Triclinic YCrSnO5 from first principles

The starting structure is that of PbBiVO5 (P-1), with V replaced by Cr, Bi replaced by Y, and Pb replaced by Sn.

VASP relaxed the atoms and the lattice in PBE+U, with PBE PAW potentials (O, Cr_pv, Y_sv, Sn_d), a 520 eV cutoff, Gaussian smearing of 0.05 eV, U = 3.7 eV on Cr d and 5×3×4 k-points along the computed cell's own vectors. r2SCAN was run once at that geometry, with no U, from the same starting spins. Its potential for Cr has the 3p shell in the core. The spins are collinear and spin–orbit coupling is left out, so no moment has an orbital part. An atom's moment is the part within a sphere round it, so the atoms' moments needn't add up to the cell's. In a test, such moments on V to Ni lay typically 0.2 to 0.4 μB from measured ordered moments. In a test, a search of spin orders like the one below ended with antiparallel spins for three in four known antiferromagnets, and with parallel ones for seven in eight ferromagnets.

Computing times, on virtual CPUs of a shared server
Method | k-points | Work | Runs | Total CPU time
PBE+U (VASP) | 5×3×4 | 1 cell of 16 atoms, relaxed | 8 | 6.5 h
r2SCAN (VASP) | 5×3×4 | 1 cell of 16 atoms, fixed geometry | 1 | 77 min
A total includes any relaxation, mostly from another method's geometry, and further runs for band edges, spin states, other properties or references, whose cells and meshes can differ.

The atoms moved far, or the cell changed much in shape, as it relaxed. So its bonds may not be those of the starting structure. The PBE+U formation energy is against the pure elements, each relaxed by the same method but with no U on Cr. It includes the fitted corrections of Wang et al. (2021) that the Materials Project uses: −0.687 eV for each O and −1.999 eV for each Cr. In a test on known compounds, such values lay typically 0.05 eV per atom from measured enthalpies, and over 0.18 in one case of ten. It doesn't show whether the crystal is stable against other compounds.

The crystal is triclinic (P-1). Its 16-atom cell in extended XYZ format, in Å:
16
Lattice="5.638 0.0242 -0.4174 -0.8595 7.2649 0.5085 -3.1565 -2.1324 6.1252" pbc="T T T"
O 1.076 -1.968 5.78
O -1.595 0.384 4.809
O -0.562 1.296 2.491
O -0.546 3.108 4.682
O 0.546 7.125 0.436
O 2.168 2.049 1.534
O 0.503 4.063 1.238
O 1.119 1.094 4.978
O 3.217 4.772 1.407
O 2.184 3.861 3.725
Cr 2.03 3.711 2.009
Cr -0.408 1.445 4.208
Y 0.145 1.819 0.349
Y 1.477 3.338 5.867
Sn -1.443 5.157 4.723
Sn 3.065 0 1.493

Spin moments in μB, in the same order of atoms:
PBE+U: −0.01 0.04 0.03 0.02 0.01 −0.02 −0.01 0.01 −0.04 −0.03 1.12 −1.12 0.00 0.00 −0.01 0.01
r2SCAN: −0.01 0.02 0.02 0.00 0.01 0.00 0.00 0.00 −0.02 −0.02 1.02 −1.02 0.00 0.00 −0.01 0.01

Property | Method and value
Net spin moment of the 16-atom cell | PBE+U gives 0.00 μB, r2SCAN gives 0.00 μB
Formation energy | PBE+U gives −2.466 eV/atom
Volume | PBE+U gives 15.42 Å³ per atom

In PBE+U the state given has antiparallel spins that cancel, and a gap at the computed k-points. Its spins started with sizes of 4 μB on Cr. The crystal was first relaxed from a start with parallel spins, and one other pattern of signs was then tried at that geometry. That lay 2 meV per atom of Cr below the first state, so it was relaxed in its turn and is the one given. The first had parallel spins, with a net moment of 2.00 μB for this cell. So small a difference leaves the true order open. The relaxation kept the symmetry of the atoms and their starting spins. Any distortions of under 0.02 Å were then averaged out.